Relaxed structures: Ca2As

Films of Ca2As with (100) faces were cut to different thicknesses. Each has the bulk's composition, and bare surfaces. The in-plane lattice was held at the bulk's, and all atoms relaxed.

The (100) surface of Ca2As (I4/mmm), 4.6 Å film, relaxed in PBE (GPAW):
12
Lattice="15.8629 0 0 0 4.5804 0 0 0 15.2892" pbc="T T F"
Ca 0 0 5.571
Ca 3.158 2.29 6.458
Ca 12.705 2.29 6.458
Ca 7.931 0 6.95
As 5.932 2.29 7.482
As 9.931 2.29 7.482
As 1.999 0 7.807
As 13.864 0 7.807
Ca 0 2.29 8.339
Ca 4.774 0 8.831
Ca 11.089 0 8.831
Ca 7.931 2.29 9.718

The (100) surface of Ca2As (I4/mmm), 6.9 Å film, relaxed in PBE (GPAW):
18
Lattice="15.8629 0 0 0 4.5804 0 0 0 17.5785" pbc="T T F"
Ca 0 0 6.049
Ca 7.931 0 5.951
As 5.928 2.29 6.688
As 9.935 2.29 6.688
Ca 3.086 2.29 6.788
Ca 12.777 2.29 6.788
As 2.139 0 8.789
Ca 5.272 0 8.789
Ca 10.591 0 8.789
As 13.724 0 8.789
Ca 0 2.29 8.789
Ca 7.931 2.29 8.789
Ca 3.086 2.29 10.79
Ca 12.777 2.29 10.79
As 5.928 2.29 10.89
As 9.935 2.29 10.89
Ca 0 0 11.529
Ca 7.931 0 11.627

The (100) surface of Ca2As (I4/mmm), 9.2 Å film, relaxed in PBE (GPAW):
24
Lattice="15.8629 0 0 0 4.5804 0 0 0 19.8677" pbc="T T F"
Ca 0 0 5.828
Ca 7.931 0 6.455
Ca 3.132 2.29 6.681
Ca 12.73 2.29 6.681
As 5.912 2.29 7.029
As 9.951 2.29 7.029
As 2.11 0 8.32
As 13.753 0 8.32
Ca 0 2.29 8.373
Ca 5.174 0 8.868
Ca 10.689 0 8.868
Ca 7.931 2.29 9.092
Ca 0 0 10.775
Ca 2.757 2.29 11
Ca 13.105 2.29 11
Ca 7.931 0 11.495
As 5.821 2.29 11.548
As 10.042 2.29 11.548
As 2.02 0 12.839
As 13.843 0 12.839
Ca 4.799 0 13.186
Ca 11.064 0 13.186
Ca 0 2.29 13.413
Ca 7.931 2.29 14.04
